Relaxed structures: FeCoPd

One point defect at a time was put into FeCoPd: Fe-on-Co antisite; Pd-on-Co antisite. The perfect cell has 27 atoms. Its lattice was held, and the atoms relaxed.

A neutral Fe-on-Co antisite in FeCoPd (Imm2), 27-atom cell, spin-polarized, relaxed in PBEsol (VASP):
{"group": "Imm2", "cell": {"a": 7.889, "b": 10.409, "c": 8.084}, "sites": [["Co", "4c", 0.1653, 0.5, 0.1782], ["Co", "4d", 0, 0.3316, 0.6785], ["Co", "8e", 0.1674, 0.1673, 0.1776], ["Fe", "2a", 0, 0, 0.3172], ["Fe", "2a", 0, 0, 0.6694], ["Fe", "4c", 0.1662, 0.5, 0.8219], ["Fe", "4d", 0, 0.3329, 0.3229], ["Fe", "8e", 0.168, 0.1668, 0.8244], ["Pd", "2a", 0, 0, 0.9995], ["Pd", "4c", 0.1665, 0.5, 0.5013], ["Pd", "4d", 0, 0.3334, 0.0008], ["Pd", "8e", 0.167, 0.1664, 0.4997]]}

A neutral Pd-on-Co antisite in FeCoPd (Imm2), 27-atom cell, spin-polarized, relaxed in PBEsol (VASP):
{"group": "Imm2", "cell": {"a": 7.889, "b": 10.409, "c": 8.084}, "sites": [["Co", "4c", 0.1653, 0.5, 0.1728], ["Co", "4d", 0, 0.3345, 0.68], ["Co", "8e", 0.1635, 0.1664, 0.1792], ["Fe", "2a", 0, 0, 0.3277], ["Fe", "4c", 0.1687, 0.5, 0.8249], ["Fe", "4d", 0, 0.3389, 0.3204], ["Fe", "8e", 0.17, 0.1685, 0.8223], ["Pd", "2a", 0, 0, 0.0041], ["Pd", "2a", 0, 0, 0.67], ["Pd", "4c", 0.1678, 0.5, 0.5027], ["Pd", "4d", 0, 0.3325, 0.9996], ["Pd", "8e", 0.1683, 0.175, 0.4978]]}
